Crystal record: CoPd2Ni5 (Cmmm)

CoPd2Ni5 was built from MnFe2Ni5 (Cmmm; itself made from Ni3Fe by substitution) by replacing Mn by Co, then replacing Fe by Pd.

Method
Structure relaxed by PBEsol in the program VASP. Also run on that structure: r2SCAN (VASP). Relaxed separately: the machine-learned potential PET-OMat-S.

Computing times, on virtual CPUs of a shared AMD EPYC server
Method | k-points | One run
PBEsol (VASP) | 9×9×8 | not given
r2SCAN (VASP) | 9×9×8 | not given
PET-OMat-S | n/a | under 1 s on 1 CPU
PBEsol+DMFT (w2dynamics) | 10×10×8 | 24 min on 16 CPUs
One run is the wall time to compute the 8-atom cell from scratch, at fixed geometry with those k-points, plus any analysis of its bands, orbitals and charges, which differs between methods. DMFT's k-points and times are for primitive cells, which can have fewer atoms, and one run covers its bands and all the iterations of its loop.

The density of states is a broadened average over interpolated bands, and can be 20% or more from the value at the Fermi level itself. The spins were started parallel, and another order may lie lower.

Structure
The crystal is orthorhombic (Cmmm). Its primitive cell in extended XYZ format, in Å:
8
Lattice="2.5395 -3.5752 0 2.5395 3.5752 0 0 0 5.0773" pbc="T T T"
Co 0 0 2.539
Pd 0 0 0
Pd 2.539 0 2.539
Ni 2.539 0 0
Ni 1.27 1.788 1.278
Ni 1.27 -1.788 1.278
Ni 1.27 -1.788 3.799
Ni 1.27 1.788 3.799

Properties
Property | PBEsol | PET-OMat-S | r2SCAN
Formation energy (eV/atom) | 0.041 | 0.033 | n/a
Spin moment per atom (μB) | 0.70 | n/a | 0.79
Volume per atom (Å³) | 11.52 | 12.00 | n/a
Bulk modulus (GPa) | n/a | 179 | n/a
Density of states at E_F (states/eV per atom) | 1.40 | n/a | 1.07

It has no band gap in PBEsol, and the states at the Fermi level are mainly Ni d. Dynamical mean-field theory (PBEsol+DMFT in w2dynamics; U = 7.3 eV and J = 0.88 eV on Co d; U = 8.5 eV and J = 0.93 eV on Ni d; U = 5.1 eV and J = 0.7 eV on Pd d) describes the paramagnet at 600 K. Such results depend on U and J. The paramagnet is a metal whose carriers scatter off the localised d electrons of Co, so no mass enhancement is given. It has unscreened d moments of up to 1.7 μB.

Stability
At 0 K, PET-OMat-S finds no imaginary vibration in a supercell of 64 atoms. In PBEsol it is unstable against its elements.